Relaxed structures: Ni5AuSn2

One point defect at a time was put into Ni5AuSn2: Au vacancy; Sn-on-Au antisite. The perfect cell has 48 atoms. Its lattice was held, and the atoms relaxed.

Ni5AuSn2 (Ama2), relaxed in r2SCAN:
{"group": "Ama2", "cell": {"a": 8.686, "b": 5.316, "c": 9.416}, "sites": [["Au", "4b", 0.25, 0.2881, 0.4287], ["Ni", "4a", 0, 0, 0.8294], ["Ni", "4b", 0.25, 0.014, 0.1696], ["Ni", "4b", 0.25, 0.2696, 0.919], ["Ni", "8c", 0.0067, 0.2425, 0.0799], ["Sn", "4a", 0, 0, 0.3265], ["Sn", "4b", 0.25, 0.0081, 0.667]]}

Ni5AuSn2 (Ama2), relaxed in PBEsol:
{"group": "Ama2", "cell": {"a": 8.643, "b": 5.298, "c": 9.381}, "sites": [["Au", "4b", 0.25, 0.2861, 0.4282], ["Ni", "4a", 0, 0, 0.8304], ["Ni", "4b", 0.25, 0.0134, 0.1689], ["Ni", "4b", 0.25, 0.268, 0.919], ["Ni", "8c", 0.0065, 0.2424, 0.0799], ["Sn", "4a", 0, 0, 0.3266], ["Sn", "4b", 0.25, 0.0079, 0.6671]]}

A neutral Au vacancy in Ni5AuSn2 (Ama2), 48-atom cell, relaxed in r2SCAN:
47
Lattice="-8.686 0 0 0 7.9747 4.7079 0 7.9747 -4.7079" pbc="T T T"
Au -2.171 6.837 -3.92
Sn -4.334 5.319 -3.069
Sn -0.009 5.319 -3.069
Ni -4.337 7.996 -3.084
Ni -0.006 7.996 -3.084
Sn -4.319 10.631 -3.071
Sn -0.024 10.631 -3.071
Ni -6.514 5.264 -1.57
Ni -2.171 5.412 -1.585
Sn -6.514 7.953 -1.571
Ni -6.514 10.583 -1.616
Sn -2.171 13.305 -1.56
Sn -2.171 8.116 -1.356
Ni -2.171 10.654 -1.422
Ni -8.627 4.026 -0.776
Ni -4.402 4.026 -0.776
Ni -4.27 11.922 -0.75
Ni -0.073 11.922 -0.75
Ni -8.645 14.676 -0.751
Ni -4.384 14.676 -0.751
Ni -4.281 6.629 -0.736
Ni -0.062 6.629 -0.736
Ni -8.661 9.375 -0.724
Ni -4.368 9.375 -0.724
Au -2.171 4.092 0.593
Au -6.514 1.13 0.65
Ni -2.171 1.409 0.742
Au -6.514 6.5 0.704
Au -6.514 11.778 0.663
Ni -2.171 11.924 0.75
Ni -6.514 3.91 0.761
Ni -2.171 6.649 0.797
Ni -6.514 9.215 0.76
Ni -6.514 14.52 0.76
Ni -4.306 10.627 1.522
Ni -0.037 10.627 1.522
Ni -4.327 5.309 1.585
Ni -0.016 5.309 1.585
Sn -4.218 8.035 1.584
Sn -0.125 8.035 1.584
Sn -2.171 10.565 2.947
Sn -6.514 5.3 3.127
Ni -6.514 7.919 3.067
Sn -6.514 10.601 3.116
Ni -2.171 7.973 3.192
Ni -4.279 9.271 3.916
Ni -0.064 9.271 3.916

A neutral Au vacancy in Ni5AuSn2 (Ama2), 48-atom cell, relaxed in PBEsol:
47
Lattice="-8.6428 0 0 0 7.9472 4.6906 0 7.9472 -4.6906" pbc="T T T"
Au -2.161 6.799 -3.903
Sn -4.313 5.299 -3.057
Sn -0.008 5.299 -3.057
Ni -4.315 7.968 -3.082
Ni -0.007 7.968 -3.082
Sn -4.3 10.593 -3.06
Sn -0.021 10.593 -3.06
Ni -6.482 5.249 -1.557
Ni -2.161 5.384 -1.572
Sn -6.482 7.926 -1.566
Ni -6.482 10.548 -1.604
Sn -2.161 8.087 -1.354
Ni -2.161 10.62 -1.423
Ni -8.588 4.012 -0.772
Ni -4.377 4.012 -0.772
Ni -4.262 6.604 -0.734
Ni -0.059 6.604 -0.734
Ni -8.615 9.343 -0.722
Ni -4.349 9.343 -0.722
Ni -4.253 11.881 -0.748
Ni -0.068 11.881 -0.748
Ni -8.602 14.627 -0.747
Ni -4.362 14.627 -0.747
Au -2.161 4.067 0.602
Au -6.482 1.135 0.652
Ni -2.161 1.392 0.744
Au -6.482 6.488 0.707
Au -6.482 11.746 0.665
Ni -2.161 11.885 0.743
Ni -6.482 3.904 0.757
Ni -2.161 6.615 0.788
Ni -6.482 9.189 0.758
Ni -6.482 14.478 0.757
Ni -4.287 10.589 1.51
Ni -0.035 10.589 1.51
Ni -4.307 5.292 1.57
Ni -0.014 5.292 1.57
Sn -4.193 8.008 1.577
Sn -0.129 8.008 1.577
Sn -2.161 10.53 2.938
Sn -6.482 5.283 3.115
Sn -2.161 5.313 3.135
Ni -6.482 7.894 3.061
Sn -6.482 10.565 3.104
Ni -2.161 7.945 3.191
Ni -4.259 9.239 3.904
Ni -0.062 9.239 3.904

A neutral Sn-on-Au antisite in Ni5AuSn2 (Ama2), 48-atom cell, relaxed in r2SCAN:
48
Lattice="-8.686 0 0 0 7.9747 4.7079 0 7.9747 -4.7079" pbc="T T T"
Au -6.514 9.098 -4.019
Sn -8.674 5.327 -3.07
Sn -4.355 5.327 -3.07
Ni -8.68 7.971 -3.102
Ni -4.349 7.971 -3.102
Sn -8.673 10.637 -3.087
Sn -4.356 10.637 -3.087
Sn -2.171 7.958 -1.652
Ni -2.171 10.713 -1.715
Ni -6.514 5.221 -1.597
Ni -2.171 5.388 -1.62
Sn -6.514 7.906 -1.566
Ni -6.514 10.53 -1.572
Sn -6.514 13.213 -1.555
Sn -2.171 2.73 -1.477
Ni -4.287 1.271 -0.746
Ni -0.056 1.271 -0.746
Ni -8.625 4.016 -0.748
Ni -4.404 4.016 -0.748
Ni -4.282 6.592 -0.743
Ni -0.061 6.592 -0.743
Ni -8.664 9.299 -0.743
Ni -4.365 9.299 -0.743
Ni -4.273 11.883 -0.734
Ni -0.07 11.883 -0.734
Ni -8.618 14.623 -0.746
Ni -4.411 14.623 -0.746
Sn -2.171 9.717 0.548
Au -2.171 14.877 0.595
Au -2.171 4.303 0.673
Au -6.514 6.406 0.67
Ni -2.171 6.906 0.739
Au -6.514 11.736 0.697
Ni -2.171 1.462 0.771
Ni -6.514 3.865 0.763
Ni -6.514 9.184 0.754
Ni -2.171 12.167 0.81
Ni -6.514 14.514 0.769
Ni -8.674 5.304 1.64
Ni -4.355 5.304 1.64
Ni -4.302 10.605 1.627
Ni -0.041 10.605 1.627
Sn -8.64 7.945 1.657
Sn -4.389 7.945 1.657
Ni -2.171 8.112 3.026
Sn -2.171 5.365 3.136
Ni -6.514 7.874 3.148
Sn -6.514 10.566 3.144

A neutral Sn-on-Au antisite in Ni5AuSn2 (Ama2), 48-atom cell, relaxed in PBEsol:
48
Lattice="-8.6428 0 0 0 7.9472 4.6906 0 7.9472 -4.6906" pbc="T T T"
Au -6.482 9.077 -4.003
Sn -8.63 5.308 -3.058
Sn -4.334 5.308 -3.058
Ni -8.638 7.945 -3.103
Ni -4.326 7.945 -3.103
Sn -8.63 10.6 -3.077
Sn -4.335 10.6 -3.077
Ni -2.161 10.672 -1.709
Ni -6.482 5.209 -1.585
Ni -2.161 5.364 -1.602
Sn -6.482 7.881 -1.563
Sn -2.161 7.928 -1.641
Ni -6.482 10.499 -1.562
Sn -6.482 13.171 -1.552
Sn -2.161 2.714 -1.475
Ni -4.266 1.268 -0.746
Ni -0.055 1.268 -0.746
Ni -8.583 4.007 -0.744
Ni -4.381 4.007 -0.744
Ni -4.261 6.572 -0.739
Ni -0.06 6.572 -0.739
Ni -8.618 9.27 -0.744
Ni -4.346 9.27 -0.744
Ni -4.255 11.843 -0.732
Ni -0.067 11.843 -0.732
Ni -8.579 14.577 -0.744
Ni -4.385 14.577 -0.744
Sn -2.161 9.676 0.547
Au -2.161 14.806 0.608
Au -2.161 4.265 0.676
Au -6.482 6.398 0.672
Ni -2.161 6.857 0.746
Au -6.482 11.708 0.696
Ni -2.161 1.441 0.766
Ni -6.482 3.863 0.76
Ni -6.482 9.163 0.75
Ni -2.161 12.118 0.809
Ni -6.482 14.472 0.764
Ni -8.633 5.288 1.621
Ni -4.331 5.288 1.621
Ni -4.285 10.571 1.614
Ni -0.036 10.571 1.614
Sn -8.6 7.92 1.65
Sn -4.365 7.92 1.65
Ni -2.161 8.066 3.033
Sn -2.161 5.342 3.125
Ni -6.482 7.851 3.14
Sn -6.482 10.533 3.131
